Relaxed structures: Pd4GeTi

Hydrostatic pressure was applied to Pd4GeTi. The atoms and the lattice relaxed at each pressure.

Pd4GeTi (P-6m2), at 3 GPa, relaxed in PBEsol (GPAW):
{"group": "P-6m2", "cell": {"a": 4.322, "c": 5.392}, "sites": [["Ge", "1e", "2/3", "1/3", 0], ["Pd", "1a", 0, 0, 0], ["Pd", "1f", "2/3", "1/3", 0.5], ["Pd", "2h", "1/3", "2/3", 0.2545], ["Ti", "1b", 0, 0, 0.5]]}

Pd4GeTi (P-6m2), at 6 GPa, relaxed in PBEsol (GPAW):
{"group": "P-6m2", "cell": {"a": 4.303, "c": 5.362}, "sites": [["Ge", "1e", "2/3", "1/3", 0], ["Pd", "1a", 0, 0, 0], ["Pd", "1f", "2/3", "1/3", 0.5], ["Pd", "2h", "1/3", "2/3", 0.2542], ["Ti", "1b", 0, 0, 0.5]]}

Pd4GeTi (P-6m2), at 9 GPa, relaxed in PBEsol (GPAW):
{"group": "P-6m2", "cell": {"a": 4.285, "c": 5.334}, "sites": [["Ge", "1e", "2/3", "1/3", 0], ["Pd", "1a", 0, 0, 0], ["Pd", "1f", "2/3", "1/3", 0.5], ["Pd", "2h", "1/3", "2/3", 0.2539], ["Ti", "1b", 0, 0, 0.5]]}
